Relaxed structures: HgS

Films of HgS with (10-10) faces were cut to different thicknesses. Each has the bulk's composition, and bare surfaces. The in-plane lattice was held at the bulk's, and all atoms relaxed.

The (10-10) surface of HgS (P63mc), 3.7 Å film, relaxed in PBE (Quantum ESPRESSO):
8
Lattice="4.2432 0 0 0 13.8568 0 0 0 15.4524" pbc="T T F"
S 0 1.204 6.583
S 2.122 11.244 6.619
Hg 2.122 13.728 6.84
Hg 0 10.197 7.478
Hg 0 3.269 7.974
Hg 2.122 6.8 8.612
S 2.122 4.316 8.833
S 0 8.133 8.87

The (10-10) surface of HgS (P63mc), 7.4 Å film, relaxed in PBE (Quantum ESPRESSO):
16
Lattice="4.2432 0 0 0 13.8568 0 0 0 19.131" pbc="T T F"
S 0 0.99 6.189
Hg 2.122 13.7 7.039
Hg 0 3.163 7.289
S 2.122 11.203 7.281
S 2.122 4.408 7.994
Hg 0 10.573 8.453
Hg 2.122 6.875 8.563
S 0 7.979 9.208
S 2.122 1.051 9.923
Hg 0 13.803 10.568
Hg 2.122 3.645 10.678
S 0 11.336 11.137
S 0 4.275 11.85
Hg 2.122 10.091 11.842
Hg 0 6.771 12.092
S 2.122 7.919 12.942

The (10-10) surface of HgS (P63mc), 11.0 Å film, relaxed in PBE (Quantum ESPRESSO):
24
Lattice="4.2432 0 0 0 13.8568 0 0 0 22.8096" pbc="T T F"
S 0 0.872 6.162
Hg 2.122 13.626 7.079
Hg 0 3.088 7.152
S 2.122 11.157 7.507
S 2.122 4.343 7.82
Hg 2.122 6.774 8.452
Hg 0 10.914 8.828
S 0 7.942 9.048
S 2.122 0.86 9.971
Hg 2.122 3.338 10.484
Hg 0 0.2 11.242
S 0 4.437 11.445
S 0 11.365 11.365
Hg 0 7.128 11.567
Hg 2.122 10.267 12.326
S 2.122 7.789 12.839
S 0 1.014 13.761
Hg 0 3.985 13.982
Hg 2.122 13.703 14.358
S 2.122 11.272 14.99
S 2.122 4.229 15.302
Hg 2.122 6.697 15.73
Hg 0 10.017 15.658
S 0 7.8 16.648
